Relaxed structures: TiTaAl2

One point defect at a time was put into TiTaAl2: Ti vacancy; Ta vacancy; Al-on-Ta antisite. The perfect cell has 32 atoms. Its lattice was held, and the atoms relaxed.

A neutral Ti vacancy in TiTaAl2 (Pmmm), 32-atom cell, relaxed in PBEsol (GPAW):
{"group": "Immm", "cell": {"a": 8.146, "b": 11.213, "c": 11.263}, "sites": [["Al", "16o", 0.2483, 0.3762, 0.3759], ["Al", "16o", 0.2499, 0.1243, 0.3747], ["Ta", "4g", 0, 0.248, 0], ["Ta", "4h", 0, 0.2522, 0.5], ["Ta", "8l", 0, 0.2511, 0.2508], ["Ti", "2a", 0, 0, 0], ["Ti", "2c", 0, 0, 0.5], ["Ti", "2d", 0, 0.5, 0], ["Ti", "4i", 0, 0, 0.2472], ["Ti", "4j", 0, 0.5, 0.2538]]}

A neutral Ta vacancy in TiTaAl2 (Pmmm), 32-atom cell, relaxed in PBEsol (GPAW):
{"group": "Immm", "cell": {"a": 8.146, "b": 11.213, "c": 11.263}, "sites": [["Al", "16o", 0.2476, 0.3755, 0.1242], ["Al", "16o", 0.2497, 0.3737, 0.3747], ["Ta", "2a", 0, 0, 0], ["Ta", "2b", 0, 0.5, 0.5], ["Ta", "2c", 0, 0, 0.5], ["Ta", "4i", 0, 0, 0.2511], ["Ta", "4j", 0, 0.5, 0.2487], ["Ti", "4g", 0, 0.2517, 0], ["Ti", "4h", 0, 0.248, 0.5], ["Ti", "8l", 0, 0.2511, 0.2484]]}

A neutral Al-on-Ta antisite in TiTaAl2 (Pmmm), 32-atom cell, relaxed in PBEsol (GPAW):
{"group": "Immm", "cell": {"a": 8.146, "b": 11.213, "c": 11.263}, "sites": [["Al", "2d", 0, 0.5, 0], ["Al", "16o", 0.2482, 0.1259, 0.3752], ["Al", "16o", 0.25, 0.3741, 0.3747], ["Ta", "2a", 0, 0, 0], ["Ta", "2b", 0, 0.5, 0.5], ["Ta", "2c", 0, 0, 0.5], ["Ta", "4i", 0, 0, 0.2511], ["Ta", "4j", 0, 0.5, 0.2436], ["Ti", "4g", 0, 0.2549, 0], ["Ti", "4h", 0, 0.2485, 0.5], ["Ti", "8l", 0, 0.2501, 0.2504]]}
